Relaxed structures: Mg5BeNiO8

In Mg5BeNiO8, every O atom was replaced by S or Se. Each began in the structure of Mg5BeNiO8, and the atoms and the lattice relaxed within its symmetry.

Mg5BeNiO8 (Immm), unstable to distortion according to a learned potential, relaxed in r2SCAN+rVV10:
{"group": "Immm", "cell": {"a": 5.653, "b": 5.829, "c": 8.266}, "sites": [["Be", "2b", 0, 0.5, 0.5], ["Mg", "2d", 0, 0.5, 0], ["Mg", "8k", 0.25, 0.25, 0.25], ["Ni", "2a", 0, 0, 0], ["O", "4i", 0, 0, 0.227], ["O", "4j", 0, 0.5, 0.246], ["O", "8n", 0.2478, 0.2167, 0]]}

Mg5BeNiO8 (Immm), unstable to distortion according to a learned potential, relaxed in PBE0:
{"group": "Immm", "cell": {"a": 5.648, "b": 5.842, "c": 8.288}, "sites": [["Be", "2b", 0, 0.5, 0.5], ["Mg", "2d", 0, 0.5, 0], ["Mg", "8k", 0.25, 0.25, 0.25], ["Ni", "2a", 0, 0, 0], ["O", "4i", 0, 0, 0.2249], ["O", "4j", 0, 0.5, 0.2453], ["O", "8n", 0.2464, 0.2147, 0]]}

Mg5BeNiS8 (Immm), unstable to distortion according to a learned potential, relaxed in PBEsol:
{"group": "Immm", "cell": {"a": 6.97, "b": 7.227, "c": 10.206}, "sites": [["Be", "2b", 0, 0.5, 0.5], ["Mg", "2d", 0, 0.5, 0], ["Mg", "8k", 0.25, 0.25, 0.25], ["Ni", "2a", 0, 0, 0], ["S", "4i", 0, 0, 0.2247], ["S", "4j", 0, 0.5, 0.2442], ["S", "8n", 0.2492, 0.2111, 0]]}

Mg5BeNiS8 (Immm), unstable to distortion according to a learned potential, relaxed in r2SCAN:
{"group": "Immm", "cell": {"a": 6.992, "b": 7.254, "c": 10.316}, "sites": [["Be", "2b", 0, 0.5, 0.5], ["Mg", "2d", 0, 0.5, 0], ["Mg", "8k", 0.25, 0.25, 0.25], ["Ni", "2a", 0, 0, 0], ["S", "4i", 0, 0, 0.2246], ["S", "4j", 0, 0.5, 0.2398], ["S", "8n", 0.249, 0.2877, 0.5]]}

Mg5BeNiS8 (Immm), unstable to distortion according to a learned potential, relaxed in r2SCAN+rVV10:
{"group": "Immm", "cell": {"a": 6.982, "b": 7.228, "c": 10.258}, "sites": [["Be", "2b", 0, 0.5, 0.5], ["Mg", "2d", 0, 0.5, 0], ["Mg", "8k", 0.25, 0.25, 0.25], ["Ni", "2a", 0, 0, 0], ["S", "4i", 0, 0, 0.2258], ["S", "4j", 0, 0.5, 0.2417], ["S", "8n", 0.2494, 0.2864, 0.5]]}

Mg5BeNiS8 (Immm), unstable to distortion according to a learned potential, relaxed in PBE0:
{"group": "Immm", "cell": {"a": 6.969, "b": 7.256, "c": 10.282}, "sites": [["Be", "2b", 0, 0.5, 0.5], ["Mg", "2d", 0, 0.5, 0], ["Mg", "8k", 0.25, 0.25, 0.25], ["Ni", "2a", 0, 0, 0], ["S", "4i", 0, 0, 0.2233], ["S", "4j", 0, 0.5, 0.2408], ["S", "8n", 0.2491, 0.2105, 0]]}

Mg5BeNiSe8 (Immm), unstable to distortion according to a learned potential, relaxed in PBEsol:
{"group": "Immm", "cell": {"a": 7.345, "b": 7.606, "c": 10.728}, "sites": [["Be", "2b", 0, 0.5, 0.5], ["Mg", "2d", 0, 0.5, 0], ["Mg", "8k", 0.25, 0.25, 0.25], ["Ni", "2a", 0, 0, 0], ["Se", "4i", 0, 0, 0.2267], ["Se", "4j", 0, 0.5, 0.2438], ["Se", "8n", 0.2488, 0.2878, 0.5]]}

Mg5BeNiSe8 (Immm), unstable to distortion according to a learned potential, relaxed in r2SCAN:
{"group": "Immm", "cell": {"a": 7.367, "b": 7.643, "c": 10.862}, "sites": [["Be", "2b", 0, 0.5, 0.5], ["Mg", "2d", 0, 0.5, 0], ["Mg", "8k", 0.25, 0.25, 0.25], ["Ni", "2a", 0, 0, 0], ["Se", "4i", 0, 0, 0.2258], ["Se", "4j", 0, 0.5, 0.2382], ["Se", "8n", 0.2468, 0.287, 0.5]]}

Mg5BeNiSe8 (Immm), unstable to distortion according to a learned potential, relaxed in r2SCAN+rVV10:
{"group": "Immm", "cell": {"a": 7.351, "b": 7.609, "c": 10.791}, "sites": [["Be", "2b", 0, 0.5, 0.5], ["Mg", "2d", 0, 0.5, 0], ["Mg", "8k", 0.25, 0.25, 0.25], ["Ni", "2a", 0, 0, 0], ["Se", "4i", 0, 0, 0.2271], ["Se", "4j", 0, 0.5, 0.2403], ["Se", "8n", 0.2474, 0.2856, 0.5]]}

Mg5BeNiSe8 (Immm), unstable to distortion according to a learned potential, relaxed in PBE0:
{"group": "Immm", "cell": {"a": 7.344, "b": 7.656, "c": 10.832}, "sites": [["Be", "2b", 0, 0.5, 0.5], ["Mg", "2d", 0, 0.5, 0], ["Mg", "8k", 0.25, 0.25, 0.25], ["Ni", "2a", 0, 0, 0], ["Se", "4i", 0, 0, 0.2242], ["Se", "4j", 0, 0.5, 0.2391], ["Se", "8n", 0.2489, 0.2893, 0.5]]}
